Relaxed structures: K4ZnP2

In K4ZnP2, every Zn atom was replaced by Be or Cd. Each began in the structure of K4ZnP2, and the atoms and the lattice relaxed within its symmetry.

K4ZnP2 (R-3m), relaxed in PBE+D3 (SIESTA):
{"group": "R-3m", "cell": {"a": 5.645, "c": 25.894}, "sites": [["K", "6c", 0, 0, 0.2098], ["K", "6c", 0, 0, 0.3899], ["P", "6c", 0, 0, 0.0864], ["Zn", "3a", 0, 0, 0]]}

K4CdP2 (R-3m), relaxed in PBE+D3 (SIESTA):
{"group": "R-3m", "cell": {"a": 5.692, "c": 26.742}, "sites": [["Cd", "3a", 0, 0, 0], ["K", "6c", 0, 0, 0.21], ["K", "6c", 0, 0, 0.3961], ["P", "6c", 0, 0, 0.0905]]}

K4CdP2 (R-3m), held on the lattice of K4ZnP2, relaxed in PBEsol (VASP):
{"group": "R-3m", "cell": {"a": 5.58, "c": 25.936}, "sites": [["Cd", "3a", 0, 0, 0], ["K", "6c", 0, 0, 0.2101], ["K", "6c", 0, 0, 0.3946], ["P", "6c", 0, 0, 0.0912]]}
